Magnetic moments of YCr3Fe9 (Imm2)

The starting structure is Materials Project mp-1216176.

Method
VASP relaxed the atoms and the lattice in PBE, with PBE PAW potentials (Cr_pv, Fe_pv, Y_sv), a 520 eV cutoff, Gaussian smearing of 0.1 eV and 6×6×6 k-points along the computed cell's own vectors. The spins are collinear and spin–orbit coupling is left out, so no moment has an orbital part. An atom's moment is the part within a sphere round it, so the atoms' moments needn't add up to the cell's. In a test, such moments on V to Ni lay typically 0.2 to 0.4 μB from measured ordered moments. In a test, a search of spin orders like the one below ended with antiparallel spins for three in four known antiferromagnets, and with parallel ones for seven in eight ferromagnets.

Computing times, on virtual CPUs of a shared Intel Xeon server
Method | k-points | Work | Runs | Total CPU time
PBE (VASP) | 6×6×6 | 1 cell of 13 atoms, relaxed | 6 | 69 h
A total includes any relaxation, mostly from another method's geometry, and further runs for band edges, spin states, other properties or references, whose cells and meshes can differ.

The PBE formation energy is against the pure elements, each relaxed by the same method, and has no fitted corrections. In a test on known compounds, such values lay typically 0.05 eV per atom from measured enthalpies, and over 0.18 in one case of ten. It doesn't show whether the crystal is stable against other compounds.

Results
Net spin moment of the 13-atom cell: PBE gives 12.68 μB
Formation energy: PBE gives −0.002 eV/atom
Volume: PBE gives 12.54 Å³ per atom

In PBE the state given has antiparallel spins that don't cancel, and no gap or one of under 0.1 eV. Its spins started with sizes of 3 μB on Cr and 3 μB on Fe. The crystal was first relaxed from a start with parallel spins, and two other patterns of signs were then tried at that geometry. The first state is the one given. The nearest other had antiparallel spins that cancel, and lay 47 meV per atom of Cr or Fe above it. An order that wasn't tried may lie lower. The relaxation kept the symmetry of the atoms and their starting spins. Any distortions of under 0.02 Å were then averaged out.

Structure
The crystal is orthorhombic, Imm2 (No. 44), with a = 4.677 Å, b = 8.327 Å, c = 8.370 Å. These and the sites are of the conventional cell, and the computed one has 13 atoms.

Element | Site | Position | Spin moment in PBE (μB)
Cr | 2a | 0, 0, 0.6402 | −1.68
Cr | 4d | 0, 0.3683, 0.9959 | −0.62
Fe | 4d | 0, 0.2722, 0.4991 | 1.91
Fe | 2b | 1/2, 0, 0.2240 | 2.01
Fe | 2b | 0, 1/2, 0.2733 | 1.76
Fe | 8e | 0.2499, 0.2529, 0.2499 | 1.62
Fe | 2a | 0, 0, 0.3662 | 2.17
Y | 2a | 0, 0, 0.0068 | −0.26